Relaxed structures from a DFT study of interstitial Mo in BN (F-43m)

They can include metastable forms and reference structures, such as a clean host or a free molecule. Learned potentials proposed many of the starting structures, and made any amorphous part.

A periodic cell (B140MoN140, charge +1, net moment 1 μB), relaxed in r2SCAN with forces of up to 0.11 eV/Å left:
281
Lattice="0 -10.829 -7.2194 10.829 7.2194 0 7.2194 0 10.829" pbc="T T T"
N 0.898 -9.927 -6.322
N 2.704 -8.132 -6.331
N 9.921 -4.507 -6.32
B 3.604 -9.021 -5.417
B 1.802 -7.236 -5.431
B 5.414 -7.227 -5.422
B 7.222 -5.414 -5.416
B 9.025 -3.606 -5.416
B 10.824 -1.806 -5.418
N 4.593 -4.564 -4.566
N 2.7 -9.914 -4.508
N 0.897 -8.124 -4.516
N 4.512 -8.125 -4.518
N 2.711 -6.35 -4.543
N 6.338 -6.339 -4.516
N 8.126 -4.514 -4.512
N 6.329 -2.715 -4.511
N 9.924 -2.707 -4.513
B 1.798 -9.02 -3.608
B 3.618 -7.238 -3.613
B 7.233 -7.231 -3.61
B 1.83 -5.464 -3.636
B 5.483 -5.484 -3.597
B 9.03 -5.414 -3.61
B 7.24 -3.622 -3.604
B 10.826 -3.607 -3.609
B 5.453 -1.812 -3.607
B 9.024 -1.808 -3.61
B 10.821 -0.007 -3.616
B 3.917 -3.959 -3.471
N 2.876 -4.738 -2.78
N 2.701 -8.117 -2.706
N 6.323 -8.127 -2.712
N 4.558 -6.37 -2.695
N 8.137 -6.327 -2.708
N 6.368 -4.557 -2.688
N 9.928 -4.512 -2.707
Mo 2.617 -2.71 -2.696
N 8.126 -2.714 -2.701
N 11.726 -2.704 -2.707
N 6.323 -0.909 -2.702
N 9.92 -0.906 -2.707
N 8.103 0.888 -2.71
N 11.724 0.898 -2.706
N 4.687 -2.8 -2.624
B 3.599 -9.019 -1.803
B 5.435 -7.245 -1.796
B 3.655 -5.5 -1.758
B 7.255 -5.443 -1.789
B 10.831 -5.413 -1.806
B 1.294 -3.664 -1.757
B 9.032 -3.616 -1.798
B 12.627 -3.606 -1.806
B 7.235 -1.816 -1.792
B 10.825 -1.807 -1.804
B 5.44 0.02 -1.812
B 9.007 -0.016 -1.806
B 12.628 -0.007 -1.798
B 7.213 1.807 -1.809
B 10.76 1.751 -1.816
B 5.52 -3.69 -1.726
B 3.911 -1.945 -1.453
N 4.502 -8.119 -0.897
N 8.119 -8.112 -0.912
N 2.705 -6.337 -0.879
N 6.333 -6.333 -0.89
N 9.932 -6.318 -0.903
N 4.545 -4.553 -0.86
N 8.14 -4.524 -0.889
N 11.729 -4.51 -0.903
N 6.366 -2.729 -0.856
N 9.927 -2.709 -0.898
N 13.527 -2.702 -0.904
N 0.902 -0.911 -0.926
N 4.592 -0.85 -0.853
N 8.119 -0.911 -0.897
N 11.725 -0.904 -0.9
N 6.324 0.91 -0.905
N 9.898 0.88 -0.9
N 8.105 2.707 -0.901
N 9.862 4.523 -0.866
N 11.637 2.636 -0.832
N 2.879 -2.637 -0.67
B 5.392 -9.007 0.002
B 3.607 -7.232 0.019
B 7.223 -7.221 0.008
B 5.437 -5.443 0.031
B 9.036 -5.422 0.009
B 12.629 -5.412 -0.002
B 7.255 -3.628 0.033
B 10.829 -3.611 0.003
B 14.425 -3.601 -0.002
B 1.829 -1.778 0.045
B 9.028 -1.81 0.008
B 12.628 -1.805 0.004
B 3.604 0.023 0.015
B 7.225 0.003 0.001
B 10.822 -0.009 0.004
B 5.411 1.81 -0.006
B 9.006 1.805 0.001
B 12.637 1.781 0.026
B 7.207 3.614 -0.001
B 10.762 3.625 0.048
B 8.991 5.425 0.015
B 3.656 -3.657 0.09
B 5.483 -1.818 0.07
N 6.303 -8.111 0.906
N 4.514 -6.328 0.92
N 8.129 -6.323 0.909
N 11.73 -6.316 0.901
N 2.709 -4.535 0.928
N 6.336 -4.527 0.924
N 9.932 -4.514 0.909
N 13.528 -4.508 0.901
N 8.137 -2.712 0.921
N 11.728 -2.706 0.905
N 15.323 -2.695 0.903
N 2.708 -0.87 0.929
N 6.34 -0.898 0.925
N 9.924 -0.903 0.906
N 13.53 -0.905 0.91
N 4.51 0.912 0.902
N 8.116 0.906 0.9
N 11.727 0.896 0.91
N 6.311 2.708 0.896
N 9.9 2.712 0.916
N 8.104 4.518 0.909
N 11.726 4.514 0.903
N 4.56 -2.72 0.957
B 7.196 -9.003 1.802
B 5.411 -7.221 1.817
B 9.025 -7.22 1.807
B 7.229 -5.425 1.818
B 10.83 -5.415 1.807
B 5.437 -3.62 1.835
B 9.033 -3.614 1.816
B 12.63 -3.607 1.806
B 16.217 -3.589 1.803
B 3.615 -1.799 1.821
B 7.233 -1.806 1.82
B 10.829 -1.804 1.807
B 14.431 -1.802 1.81
B 1.8 0.017 1.815
B 5.41 0.008 1.807
B 9.024 0.008 1.799
B 12.632 -0.005 1.811
B 7.213 1.81 1.797
B 10.825 1.812 1.804
B 14.442 1.788 1.826
B 9.008 3.62 1.809
B 12.631 3.607 1.81
B 10.823 5.425 1.805
N 6.308 -9.922 2.705
N 8.117 -8.12 2.707
N 6.318 -6.321 2.716
N 9.927 -6.317 2.71
N 4.515 -4.52 2.718
N 8.125 -4.514 2.715
N 11.729 -4.511 2.709
N 15.327 -4.503 2.706
N 6.319 -2.707 2.713
N 9.928 -2.703 2.713
N 13.532 -2.704 2.708
N 4.503 -0.892 2.704
N 8.12 -0.889 2.702
N 11.732 -0.899 2.704
N 15.338 -0.905 2.714
N 6.308 0.911 2.697
N 9.926 0.92 2.69
N 13.536 0.895 2.715
N 8.118 2.714 2.696
N 11.73 2.711 2.703
N 9.925 4.52 2.701
N 13.533 4.514 2.703
N 11.727 6.323 2.706
B 7.215 -10.826 3.603
B 9.018 -9.029 3.599
B 7.218 -7.22 3.613
B 10.827 -7.226 3.6
B 5.414 -5.421 3.617
B 9.023 -5.413 3.615
B 12.633 -5.413 3.602
B 7.207 -3.608 3.601
B 10.83 -3.606 3.611
B 14.437 -3.605 3.604
B 5.395 -1.798 3.596
B 9.017 -1.787 3.591
B 12.638 -1.801 3.604
B 16.241 -1.804 3.612
B 3.598 0.01 3.608
B 7.203 0.014 3.588
B 10.833 0.026 3.582
B 14.439 -0.004 3.615
B 5.41 1.807 3.605
B 9.025 1.83 3.583
B 12.636 1.807 3.608
B 10.83 3.622 3.6
B 14.432 3.608 3.606
B 12.629 5.42 3.606
N 8.121 -6.316 4.515
N 11.732 -6.324 4.501
N 6.311 -4.513 4.513
N 9.925 -4.498 4.521
N 13.544 -4.51 4.503
N 4.495 -2.703 4.499
N 8.078 -2.69 4.476
N 11.738 -2.703 4.505
N 15.34 -2.707 4.512
N 6.278 -0.885 4.48
N 13.537 -0.905 4.515
N 17.144 -0.904 4.513
N 9.927 -0.848 4.46
N 4.497 0.914 4.505
N 8.107 0.942 4.47
N 11.735 0.91 4.503
N 15.339 0.898 4.515
N 9.931 2.725 4.49
N 13.532 2.709 4.507
N 11.731 4.518 4.506
N 13.528 6.324 4.507
B 9.018 0.093 5.323
B 7.217 -5.414 5.416
B 10.827 -5.436 5.391
B 5.387 -3.61 5.396
B 8.979 -3.565 5.377
B 12.663 -3.605 5.392
B 7.152 -1.79 5.356
B 10.841 -1.764 5.354
B 14.446 -1.806 5.412
B 5.386 0.017 5.402
B 12.639 0.002 5.41
B 16.242 -0.003 5.413
B 7.21 1.822 5.404
B 10.835 1.836 5.386
B 14.432 1.803 5.408
B 9.033 3.612 5.408
B 12.633 3.616 5.408
B 14.426 5.421 5.407
N 9.795 -2.521 6.122
N 7.981 -0.789 6.204
N 8.122 -4.494 6.328
N 6.271 -2.699 6.284
N 11.732 -0.908 6.321
N 15.34 -0.906 6.318
N 6.278 0.936 6.304
N 13.533 0.9 6.314
N 17.14 0.899 6.316
N 9.927 0.96 6.26
N 11.735 2.717 6.308
N 15.324 2.704 6.308
N 13.531 4.518 6.311
N 15.322 6.328 6.308
B 9.047 -1.413 6.834
B 7.109 -3.634 7.187
B 14.436 -0.005 7.215
B 7.151 0.062 7.206
B 10.84 0.065 7.175
B 9.013 1.83 7.202
B 12.638 1.814 7.21
B 16.209 1.783 7.211
B 10.832 3.612 7.216
B 14.429 3.613 7.211
B 16.213 5.428 7.206
N 9.788 -0.697 7.926
N 6.272 -0.869 8.112
N 8.072 0.948 8.105
N 11.738 0.913 8.113
N 9.925 2.709 8.116
N 13.534 2.711 8.116
N 17.08 2.667 8.113
N 15.327 4.517 8.117
N 7.802 -2.785 8.198
B 7.11 -1.772 9.045
B 8.975 0.043 8.973
B 10.826 1.806 9.015
B 12.63 3.611 9.018
B 16.205 3.606 9.028
B 14.428 5.421 9.021
N 9.921 0.894 9.905
N 11.729 2.705 9.919
N 13.531 4.514 9.923

A periodic cell (B140MoN140, charge +3, net moment 1 μB), relaxed in r2SCAN:
281
Lattice="0 -10.829 -7.2194 10.829 7.2194 0 7.2194 0 10.829" pbc="T T T"
N 0.899 -9.932 -6.311
N 2.707 -8.137 -6.306
N 9.925 -4.514 -6.311
B 3.614 -9.039 -5.403
B 1.808 -7.275 -5.377
B 5.429 -7.241 -5.396
B 7.23 -5.426 -5.401
B 9.027 -3.616 -5.409
B 10.824 -1.821 -5.408
N 2.709 -9.933 -4.506
N 0.9 -8.139 -4.498
N 4.515 -8.131 -4.501
N 2.709 -6.364 -4.463
N 6.32 -6.324 -4.505
N 4.514 -4.52 -4.493
N 8.125 -4.517 -4.506
N 6.356 -2.702 -4.467
N 9.926 -2.712 -4.507
B 1.809 -9.04 -3.598
B 3.62 -7.253 -3.576
B 7.225 -7.225 -3.604
B 1.811 -5.447 -3.557
B 5.432 -5.432 -3.587
B 9.029 -5.421 -3.608
B 3.627 -3.62 -3.568
B 7.244 -3.613 -3.586
B 10.831 -3.616 -3.608
B 5.425 -1.791 -3.583
B 9.032 -1.805 -3.605
B 10.831 -0.007 -3.601
N 2.713 -8.137 -2.694
N 6.319 -8.125 -2.703
N 4.519 -6.327 -2.695
N 8.123 -6.322 -2.706
N 2.711 -4.518 -2.693
N 6.322 -4.517 -2.7
N 9.928 -4.515 -2.706
N 4.514 -2.706 -2.7
N 8.133 -2.705 -2.697
N 11.734 -2.713 -2.705
N 6.319 -0.892 -2.703
N 9.931 -0.899 -2.708
N 8.124 0.91 -2.713
N 11.733 0.894 -2.695
B 3.616 -9.032 -1.8
B 5.42 -7.228 -1.799
B 3.618 -5.423 -1.791
B 7.223 -5.423 -1.807
B 10.829 -5.419 -1.812
B 1.805 -3.607 -1.789
B 5.416 -3.612 -1.804
B 9.031 -3.61 -1.81
B 12.639 -3.612 -1.809
B 3.606 -1.801 -1.795
B 7.22 -1.798 -1.812
B 10.838 -1.801 -1.812
B 5.413 0.008 -1.8
B 9.028 0.015 -1.819
B 12.644 -0.007 -1.798
B 7.223 1.806 -1.807
B 10.83 1.815 -1.803
N 4.516 -8.126 -0.899
N 8.119 -8.123 -0.9
N 2.714 -6.319 -0.9
N 6.32 -6.321 -0.899
N 9.922 -6.321 -0.904
N 4.517 -4.513 -0.899
N 8.121 -4.514 -0.907
N 11.734 -4.516 -0.907
N 2.708 -2.705 -0.9
N 6.306 -2.705 -0.916
N 9.931 -2.7 -0.91
N 13.544 -2.711 -0.905
N 0.898 -0.901 -0.895
N 4.508 -0.899 -0.903
N 8.118 -0.883 -0.923
N 11.74 -0.898 -0.909
N 6.316 0.909 -0.904
N 9.931 0.925 -0.923
N 8.13 2.705 -0.905
N 11.734 2.713 -0.902
N 9.924 4.514 -0.897
B 9.021 -1.765 -0.055
B 5.413 -9.025 0.001
B 3.615 -7.22 -0.004
B 7.211 -7.231 -0.008
B 5.41 -5.424 -0.008
B 9.017 -5.42 -0.018
B 12.643 -5.429 -0.028
B 3.608 -3.609 -0.001
B 7.199 -3.606 -0.039
B 10.841 -3.603 -0.028
B 14.459 -3.611 -0.02
B 1.803 -1.804 0.006
B 5.406 -1.8 -0.01
B 12.651 -1.796 -0.017
B 3.607 -0.002 0.004
B 7.216 0.015 -0.013
B 10.838 0.042 -0.041
B 5.418 1.799 0.006
B 9.031 1.818 -0.011
B 12.642 1.813 -0.003
B 7.242 3.589 0.005
B 10.832 3.615 0.004
B 9.026 5.413 0.008
B 10.825 7.214 0.007
N 8.075 -2.679 0.832
N 9.927 -0.827 0.828
N 6.316 -8.125 0.903
N 11.73 -6.363 0.86
N 4.515 -6.318 0.901
N 8.122 -6.317 0.91
N 2.712 -4.508 0.9
N 6.324 -4.513 0.906
N 9.928 -4.501 0.893
N 13.576 -4.524 0.861
N 4.512 -2.706 0.898
N 11.737 -2.705 0.888
N 15.341 -2.709 0.903
N 2.707 -0.903 0.905
N 6.306 -0.89 0.89
N 13.54 -0.901 0.9
N 4.511 0.901 0.905
N 8.117 0.924 0.887
N 11.74 0.915 0.893
N 6.319 2.704 0.907
N 9.93 2.712 0.9
N 8.124 4.509 0.908
N 11.733 4.514 0.904
B 9 -3.515 1.649
B 10.844 -5.489 1.737
B 12.704 -3.636 1.727
B 10.832 -1.691 1.69
B 7.209 -9.037 1.805
B 9.01 -7.257 1.792
B 5.406 -7.231 1.794
B 7.173 -5.47 1.759
B 3.609 -5.41 1.797
B 5.393 -3.611 1.789
B 16.24 -3.61 1.81
B 3.606 -1.803 1.805
B 7.193 -1.772 1.772
B 14.444 -1.799 1.796
B 1.804 -0.006 1.81
B 5.407 0.008 1.804
B 12.65 0.02 1.79
B 9.021 0.056 1.766
B 7.219 1.813 1.806
B 10.837 1.819 1.797
B 9.03 3.61 1.808
B 12.635 3.613 1.803
B 10.831 5.413 1.809
N 9.769 -2.449 2.448
N 11.895 -4.721 2.527
N 6.311 -9.932 2.711
N 8.114 -8.137 2.708
N 9.93 -6.353 2.711
N 6.32 -6.319 2.708
N 4.513 -4.51 2.703
N 8.156 -4.457 2.733
N 15.338 -4.515 2.711
N 6.298 -2.693 2.692
N 13.528 -2.716 2.716
N 4.512 -0.9 2.709
N 11.737 -0.886 2.702
N 15.342 -0.903 2.706
N 8.075 -0.833 2.679
N 6.306 0.914 2.709
N 9.929 0.914 2.698
N 13.544 0.911 2.702
N 8.123 2.707 2.709
N 11.735 2.711 2.705
N 9.929 4.51 2.71
N 13.539 4.513 2.706
N 11.732 6.314 2.71
Mo 10.92 -3.51 3.511
B 9 -1.649 3.514
B 9.019 -9.042 3.617
B 7.19 -7.267 3.609
B 10.846 -7.262 3.626
B 12.695 -5.493 3.605
B 5.399 -5.418 3.602
B 7.075 -3.592 3.594
B 14.446 -3.616 3.617
B 5.393 -1.79 3.611
B 16.237 -1.816 3.611
B 12.705 -1.725 3.633
B 3.608 -0.002 3.613
B 7.199 0.038 3.605
B 10.841 0.029 3.598
B 14.459 0.023 3.606
B 5.414 1.804 3.616
B 9.025 1.815 3.608
B 12.638 1.814 3.603
B 10.831 3.61 3.608
B 14.433 3.613 3.606
B 12.634 5.413 3.609
B 9.01 -5.652 3.653
B 8.966 -3.83 3.829
N 8.085 -6.38 4.532
N 11.732 -6.335 4.523
N 6.308 -4.509 4.512
N 13.53 -4.514 4.515
N 4.513 -2.705 4.51
N 8.158 -2.733 4.457
N 15.337 -2.711 4.517
N 6.326 -0.907 4.511
N 9.928 -0.892 4.497
N 13.578 -0.858 4.521
N 17.133 -0.917 4.515
N 4.517 0.897 4.515
N 8.119 0.908 4.513
N 11.735 0.907 4.508
N 15.353 0.914 4.51
N 9.926 2.707 4.511
N 13.54 2.708 4.508
N 11.732 4.51 4.512
N 13.538 6.315 4.513
N 9.814 -4.687 4.685
N 11.896 -2.524 4.721
B 7.196 -5.431 5.434
B 5.395 -3.6 5.423
B 14.464 -1.797 5.429
B 5.412 0.007 5.419
B 9.015 0.018 5.417
B 12.644 0.031 5.425
B 16.242 -0.003 5.417
B 7.216 1.808 5.418
B 10.827 1.806 5.408
B 14.44 1.813 5.413
B 9.022 3.606 5.411
B 12.633 3.605 5.406
B 14.437 5.416 5.41
B 10.863 -5.511 5.513
B 12.697 -3.602 5.494
B 7.173 -1.757 5.469
B 10.844 -1.733 5.488
B 9.008 -3.647 5.649
N 6.322 -2.705 6.317
N 8.12 -0.908 6.315
N 15.35 -0.897 6.323
N 6.317 0.901 6.319
N 9.919 0.903 6.317
N 13.542 0.913 6.32
N 17.145 0.903 6.32
N 11.729 2.696 6.305
N 15.344 2.714 6.316
N 13.54 4.506 6.308
N 15.352 6.316 6.308
N 8.087 -4.527 6.38
N 9.931 -2.707 6.351
N 11.731 -0.856 6.361
B 7.208 0.008 7.232
B 10.824 0.026 7.245
B 14.443 0.008 7.221
B 9.014 1.8 7.218
B 12.633 1.807 7.219
B 16.238 1.811 7.224
B 10.824 3.583 7.194
B 14.439 3.61 7.218
B 16.237 5.423 7.228
B 7.192 -3.602 7.264
B 9.011 -1.788 7.257
N 8.116 -2.702 8.135
N 6.313 -0.902 8.126
N 9.92 -0.896 8.132
N 8.116 0.898 8.123
N 11.728 0.915 8.133
N 9.919 2.697 8.12
N 13.54 2.703 8.117
N 17.138 2.714 8.129
N 15.348 4.509 8.118
B 7.213 -1.799 9.04
B 9.016 0.001 9.036
B 10.825 1.8 9.031
B 12.645 3.584 9.016
B 16.243 3.612 9.032
B 14.462 5.402 9.019
N 9.922 0.901 9.932
N 11.734 2.701 9.932
N 13.574 4.47 9.925

A periodic cell (B64MoN64, charge +4), relaxed in HSE06:
129
Lattice="-7.2194 0 7.2194 0 7.2194 7.2194 -7.2194 7.2194 0" pbc="T T T"
B -1.791 0.018 1.801
B -3.578 1.793 1.806
B -5.32 3.594 1.884
B -7.206 5.5 1.876
N -2.687 2.702 2.693
N -4.465 4.508 2.728
N -6.295 6.347 2.732
N -8.103 8.119 2.696
B -5.378 1.784 3.618
B -1.79 1.798 3.579
B -7.181 3.596 3.646
B -3.576 3.602 3.598
B -9.014 5.423 3.639
B -5.387 5.415 3.623
B -10.809 7.215 3.605
B -7.204 7.217 3.603
N -4.472 2.7 4.516
N -6.287 4.505 4.512
N -2.7 4.522 4.466
N -8.101 6.307 4.508
N -4.486 6.314 4.505
N -9.899 8.118 4.508
N -6.295 8.087 4.473
N -8.097 9.925 4.481
B -1.775 3.674 5.265
B -7.207 8.946 5.321
B -3.627 1.743 5.36
B -7.189 1.803 5.416
B -8.998 3.604 5.422
B -5.401 3.598 5.409
B -10.803 5.415 5.404
B -7.198 5.399 5.418
B -3.591 5.424 5.394
B -12.6 7.226 5.395
B -9.014 7.178 5.395
B -5.388 7.198 5.404
N -6.169 9.738 6.113
N -8.178 11.917 6.104
N -6.289 2.702 6.31
N -8.097 4.504 6.313
N -4.495 4.514 6.303
N -9.907 6.301 6.308
N -6.287 6.304 6.311
N -2.698 6.349 6.295
N -11.694 8.124 6.309
N -8.09 8.078 6.301
N -4.468 8.092 6.309
N -9.84 9.968 6.35
B -1.777 5.549 7.143
B -7.185 0.028 7.206
B -8.997 1.808 7.215
B -10.794 3.604 7.214
B -7.198 3.603 7.215
B -3.725 3.614 7.206
B -8.998 5.396 7.214
B -5.402 5.41 7.221
B -12.541 5.501 7.201
B -10.808 7.196 7.207
B -7.181 7.171 7.221
B -3.577 7.221 7.216
B -9.023 8.782 7.218
B -5.323 8.937 7.224
B -12.624 9.018 7.208
Mo -7.031 10.857 7.201
B -9.048 10.611 7.423
N -8.097 2.704 8.112
N -9.905 4.505 8.113
N -6.29 4.506 8.114
N -11.684 6.338 8.119
N -8.094 6.301 8.116
N -4.472 6.301 8.116
N -13.508 8.123 8.112
N -9.923 8.068 8.126
N -6.289 8.101 8.119
N -2.686 8.123 8.114
N -11.714 9.921 8.115
N -4.503 9.927 8.109
N -9.841 11.686 8.071
N -8.096 13.551 8.108
N -8.207 9.745 8.273
N -6.15 11.931 8.313
B -8.997 3.603 9.01
B -10.788 5.408 9.02
B -7.189 5.403 9.016
B -12.609 7.235 9.023
B -8.99 7.174 9.038
B -5.378 7.201 9.035
B -14.419 9.026 9.011
B -10.819 9.01 9.028
B -12.624 10.83 9.02
B -3.63 5.46 9.077
B -7.165 8.918 9.117
B -9.032 10.824 9.251
N -8.094 4.509 9.911
N -9.902 6.31 9.917
N -6.283 6.311 9.915
N -11.703 8.121 9.916
N -4.483 8.114 9.922
N -13.509 9.923 9.912
N -6.291 9.917 9.933
N -11.695 11.727 9.912
N -9.9 13.528 9.919
N -8.094 8.084 9.951
N -9.923 9.911 9.966
N -8.089 11.732 9.954
B -7.186 3.611 10.79
B -8.992 5.426 10.791
B -10.801 7.215 10.823
B -7.182 7.215 10.823
B -12.61 9.015 10.804
B -10.809 10.831 10.843
B -12.6 12.644 10.811
B -8.99 9 10.864
N -8.092 6.353 11.682
N -9.903 8.119 11.726
N -6.283 8.12 11.726
N -11.687 9.918 11.7
N -8.094 9.92 11.734
N -13.5 11.735 11.699
N -9.907 11.727 11.734
N -11.702 13.534 11.721
B -7.172 5.502 12.531
B -12.544 10.837 12.538
B -8.991 7.246 12.611
B -10.789 9.018 12.63
N -8.094 8.125 13.527
N -9.906 9.923 13.531
N -11.723 11.72 13.535
N -13.502 13.553 13.521

A periodic cell (B64MoN64, charge +3, net moment 1 μB), relaxed in HSE06:
129
Lattice="-7.2194 0 7.2194 0 7.2194 7.2194 -7.2194 7.2194 0" pbc="T T T"
B -3.579 1.796 1.803
B -9.004 7.228 1.799
B -5.332 3.61 1.868
B -7.181 5.474 1.866
N -2.682 2.7 2.697
N -4.46 4.508 2.729
N -6.294 6.345 2.731
N -8.101 8.117 2.699
B -5.377 1.786 3.617
B -7.178 3.593 3.639
B -3.581 3.605 3.592
B -9.008 5.416 3.634
B -5.385 5.414 3.617
B -10.806 7.212 3.607
B -7.199 7.215 3.604
B -9.004 9.019 3.59
N -4.472 2.7 4.517
N -6.287 4.504 4.51
N -2.715 4.528 4.452
N -8.099 6.306 4.509
N -4.489 6.317 4.5
N -9.896 8.117 4.513
N -6.294 8.087 4.473
N -8.093 9.932 4.495
B -1.793 3.693 5.264
B -7.18 8.955 5.347
B -7.188 1.799 5.416
B -8.997 3.602 5.422
B -5.401 3.598 5.406
B -10.805 5.407 5.411
B -7.196 5.4 5.417
B -3.598 5.431 5.388
B -12.6 7.218 5.401
B -9.007 7.183 5.402
B -5.386 7.202 5.405
B -10.835 8.972 5.375
N -6.139 9.726 6.136
N -8.244 11.97 6.062
N -6.289 2.701 6.311
N -8.095 4.502 6.314
N -4.501 4.517 6.3
N -9.903 6.3 6.311
N -6.287 6.305 6.312
N -2.716 6.364 6.29
N -11.695 8.121 6.312
N -8.087 8.082 6.31
N -4.463 8.089 6.309
N -9.86 9.977 6.339
B -1.797 5.553 7.123
Mo -7.102 10.926 7.13
B -8.996 1.805 7.216
B -10.798 3.599 7.219
B -7.196 3.601 7.216
B -3.722 3.619 7.201
B -8.997 5.395 7.216
B -5.402 5.412 7.22
B -12.547 5.477 7.236
B -14.406 7.235 7.208
B -10.806 7.194 7.211
B -7.177 7.178 7.225
B -3.582 7.227 7.212
B -12.622 9.014 7.209
B -5.335 8.952 7.204
B -8.999 8.791 7.252
B -9.054 10.605 7.429
N -8.096 2.702 8.114
N -9.902 4.504 8.116
N -6.289 4.505 8.116
N -11.678 6.341 8.121
N -8.092 6.301 8.119
N -4.472 6.3 8.116
N -13.509 8.12 8.113
N -9.924 8.068 8.127
N -6.286 8.101 8.119
N -2.682 8.119 8.115
N -11.715 9.921 8.114
N -4.493 9.922 8.114
N -9.861 11.696 8.064
N -8.093 13.538 8.102
N -8.206 9.75 8.275
N -6.129 11.907 8.318
B -8.997 3.602 9.013
B -10.788 5.408 9.022
B -7.188 5.403 9.019
B -12.607 7.231 9.024
B -8.989 7.178 9.038
B -5.377 7.202 9.032
B -14.418 9.023 9.014
B -10.817 9.01 9.028
B -12.623 10.829 9.023
B -7.16 8.935 9.1
B -10.838 12.665 9.067
B -9.008 10.79 9.241
N -8.094 4.509 9.913
N -9.901 6.314 9.915
N -6.281 6.309 9.918
N -11.704 8.121 9.916
N -8.089 8.091 9.944
N -4.48 8.112 9.924
N -13.509 9.922 9.915
N -6.287 9.916 9.934
N -11.695 11.724 9.916
N -9.896 13.523 9.919
N -9.924 9.909 9.967
N -8.086 11.723 9.95
B -8.996 5.431 10.789
B -10.802 7.217 10.821
B -7.181 7.222 10.816
B -12.607 9.015 10.808
B -14.406 10.83 10.801
B -10.807 10.826 10.844
B -12.601 12.636 10.82
B -8.989 9 10.858
N -8.094 6.367 11.669
N -9.901 8.121 11.722
N -6.281 8.118 11.728
N -11.679 9.916 11.697
N -8.092 9.917 11.734
N -13.505 11.727 11.71
N -9.904 11.724 11.735
N -11.701 13.53 11.726
B -7.19 5.51 12.526
B -8.996 7.249 12.608
B -10.789 9.015 12.63
B -12.551 10.799 12.562
N -8.093 8.122 13.527
N -9.902 9.92 13.532
N -11.717 11.715 13.539
N -13.506 13.543 13.528

A periodic cell (B64MoN64, charge +2), relaxed in HSE06:
129
Lattice="-7.2194 0 7.2194 0 7.2194 7.2194 -7.2194 7.2194 0" pbc="T T T"
B -1.798 1.751 0.065
B -3.621 1.8 1.823
B -5.403 3.629 1.793
B -1.814 3.611 1.801
B -7.169 5.466 1.756
B -9.003 7.234 1.802
N -2.713 2.711 2.701
N -4.505 4.526 2.694
N -6.29 6.349 2.686
N -8.11 8.139 2.696
B -7.122 3.697 3.524
B -8.946 5.54 3.516
B -3.609 0.024 3.601
B -5.411 1.822 3.602
B -1.802 1.818 3.601
B -3.609 3.62 3.602
B -5.403 5.429 3.593
B -1.815 5.421 3.611
B -7.202 7.247 3.591
B -5.466 9.012 3.6
B -3.648 7.182 3.655
N -4.515 2.719 4.501
N -6.294 4.546 4.486
N -2.713 4.519 4.51
N -4.551 6.291 4.522
N -8.095 6.361 4.483
N -9.926 8.134 4.499
N -6.333 8.112 4.515
N -8.122 9.935 4.505
B -8.768 3.907 5.213
B -5.414 0.018 5.409
B -7.191 1.806 5.415
B -3.609 1.819 5.403
B -5.411 3.62 5.4
B -1.802 3.621 5.404
B -3.621 5.399 5.423
B -10.839 5.47 5.408
B -7.194 5.456 5.39
B -9.024 7.243 5.4
B -5.48 7.167 5.427
B -7.231 9.029 5.412
B -5.465 10.841 5.431
B -1.799 7.157 5.473
B -3.619 8.571 5.872
N -6.325 2.719 6.3
N -8.109 4.549 6.312
N -4.526 4.511 6.315
N -9.928 6.332 6.301
N -6.356 6.298 6.324
N -11.731 8.137 6.302
N -8.131 8.129 6.311
N -9.927 9.94 6.305
N -6.334 9.924 6.328
N -8.11 11.744 6.301
N -2.709 6.272 6.363
N -4.687 7.975 6.465
B -7.196 0.014 7.209
B -5.414 1.814 7.205
B -7.229 3.6 7.215
B -3.609 3.621 7.197
B -12.612 5.429 7.201
B -9.052 5.425 7.219
B -5.441 5.396 7.22
B -10.831 7.236 7.206
B -7.254 7.216 7.224
B -9.024 9.041 7.197
B -7.202 10.851 7.195
B -9.003 12.64 7.207
B -3.626 7.131 7.311
B -5.48 9.014 7.276
B -3.648 10.787 7.259
N -8.13 2.707 8.115
N -9.935 4.501 8.106
N -6.342 4.507 8.114
N -11.717 6.333 8.107
N -8.151 6.318 8.121
N -4.545 6.293 8.146
N -13.522 8.14 8.11
N -9.928 8.138 8.107
N -6.356 8.115 8.142
N -11.737 9.942 8.103
N -4.552 9.918 8.149
N -8.095 9.955 8.079
N -9.912 11.768 8.08
N -6.29 11.754 8.091
N -8.098 13.561 8.098
N -2.709 8.077 8.168
B -8.947 10.925 8.901
B -7.217 1.816 9.014
B -5.438 3.608 8.999
B -10.829 5.424 9.018
B -7.246 5.414 9.027
B -3.601 5.465 8.976
B -12.612 7.242 9.013
B -9.051 7.222 9.015
B -5.442 7.221 9.045
B -10.838 9.035 8.97
B -7.194 9.05 8.985
N -9.861 10.044 9.742
N -8.137 4.517 9.923
N -9.935 6.333 9.938
N -6.342 6.325 9.932
N -8.109 8.128 9.889
N -4.526 8.124 9.928
N -11.706 8.154 9.941
N -13.548 9.938 9.911
N -6.294 9.953 9.893
N -11.762 11.793 9.865
N -8.067 11.799 9.859
N -9.912 13.579 9.89
B -8.771 9.224 10.536
B -10.647 11.174 10.485
B -7.231 3.62 10.822
B -5.438 5.443 10.834
B -7.228 7.226 10.841
N -7.998 10.034 11.623
N -9.859 11.916 11.613
N -8.131 6.325 11.733
N -6.325 8.139 11.72
N -13.548 11.749 11.721
N -11.736 13.555 11.717
N -11.941 9.886 11.777
Mo -10.089 9.855 11.804
N -10.093 7.911 11.973
B -7.217 5.428 12.626
N -8.12 8.131 13.528
N -11.707 11.718 13.506
N -13.522 13.549 13.52
N -10.092 9.686 13.749
